Relaxed structures: Cd3HgS4

In Cd3HgS4, every Hg atom was replaced by Mg or Zn. Each began in the structure of Cd3HgS4, and the atoms and the lattice relaxed within its symmetry.

Cd3HgS4 (P-4m2), relaxed in PBE (Quantum ESPRESSO):
{"group": "P-4m2", "cell": {"a": 4.212, "c": 11.884}, "sites": [["Cd", "1a", 0, 0, 0], ["Cd", "2f", 0.5, 0.5, 0.2485], ["Hg", "1d", 0, 0, 0.5], ["S", "2g", 0, 0.5, 0.3725], ["S", "2g", 0, 0.5, 0.8757]]}

Cd3MgS4 (P-4m2), relaxed in PBEsol (VASP):
{"group": "P-4m2", "cell": {"a": 4.101, "c": 11.512}, "sites": [["Cd", "1a", 0, 0, 0], ["Cd", "2f", 0.5, 0.5, 0.2556], ["Mg", "1d", 0, 0, 0.5], ["S", "2g", 0, 0.5, 0.3837], ["S", "2g", 0, 0.5, 0.8723]]}

Cd3MgS4 (P-4m2), relaxed in PBE (Quantum ESPRESSO):
{"group": "P-4m2", "cell": {"a": 4.161, "c": 11.708}, "sites": [["Cd", "1a", 0, 0, 0], ["Cd", "2f", 0.5, 0.5, 0.2566], ["Mg", "1d", 0, 0, 0.5], ["S", "2g", 0, 0.5, 0.3853], ["S", "2g", 0, 0.5, 0.8718]]}

Cd3ZnS4 (P-4m2), relaxed in PBEsol (VASP):
{"group": "P-4m2", "cell": {"a": 4.022, "c": 11.525}, "sites": [["Cd", "1a", 0, 0, 0], ["Cd", "2f", 0.5, 0.5, 0.2621], ["S", "2g", 0, 0.5, 0.3936], ["S", "2g", 0, 0.5, 0.869], ["Zn", "1d", 0, 0, 0.5]]}

Cd3ZnS4 (P-4m2), relaxed in PBE (Quantum ESPRESSO):
{"group": "P-4m2", "cell": {"a": 4.091, "c": 11.713}, "sites": [["Cd", "1a", 0, 0, 0], ["Cd", "2f", 0.5, 0.5, 0.2618], ["S", "2g", 0, 0.5, 0.3933], ["S", "2g", 0, 0.5, 0.8691], ["Zn", "1d", 0, 0, 0.5]]}
